LiMgSc8Au2Zn4 (P2/m)

This crystal was built from MgSc4AgZn2 (R-3m) by replacing 50% of the Mg by Li in an ordered pattern, then replacing Ag by Au.

How was it computed?
The geometry is from r2SCAN (VASP, 520 eV cutoff) under symmetry constraints. Single-point runs followed with N12 (VASP). Values from PBEsol (VASP) and the machine-learned potential PET-OMat-S follow a separate relaxation.

Computing times, on virtual CPUs of a shared Intel Xeon server
Method | k-points | One run
r2SCAN (VASP) | 7×4×4 | not given
r2SCAN (GPAW) | 7×4×4 | 79 min on 8 CPUs
PBEsol (VASP) | 7×4×4 | not given
N12 (VASP) | 7×4×4 | not given
PET-OMat-S | n/a | under 1 s on 1 CPU
One run is the wall time to compute the 16-atom cell from scratch, at fixed geometry with those k-points, plus any analysis of its bands, orbitals and charges, which differs between methods.

N12 is a nonseparable gradient functional of the Minnesota family, fitted to molecules and solids. The density of states is a broadened average over interpolated bands, and can be 20% or more from the value at the Fermi level itself.

Where are the atoms?
Monoclinic, P2/m (No. 10), with a = 8.298 Å, b = 4.786 Å, c = 8.335 Å, β = 109.4°
Li 1a (0, 0, 0)
Mg 1e (1/2, 1/2, 0)
Sc 2m (0.125, 0, 0.382), 2n (0.369, 1/2, 0.613), 2n (0.115, 1/2, 0.861), 2m (0.373, 0, 0.140)
Zn 2m (0.739, 0, 0.221), 2n (0.243, 1/2, 0.225)
Au 1f (0, 1/2, 1/2), 1g (1/2, 0, 1/2)

What is known of its stability?
At 0 K, PET-OMat-S finds no imaginary vibration in a supercell of 32 atoms.

What does the calculation predict?
Property | Method and value
Formation energy (eV/atom) | r2SCAN gives −0.435, PBEsol gives −0.393, PET-OMat-S gives −0.391
Volume per atom (Å³) | r2SCAN gives 19.51, PBEsol gives 18.94, PET-OMat-S gives 19.78
Bulk modulus (GPa) | PET-OMat-S gives 69
Density of states within 0.4 eV of E_F (states/eV per atom) | r2SCAN gives 0.75, PBEsol gives 0.90, N12 gives 0.99

It has no band gap in r2SCAN, and the states at the Fermi level are mainly Sc d.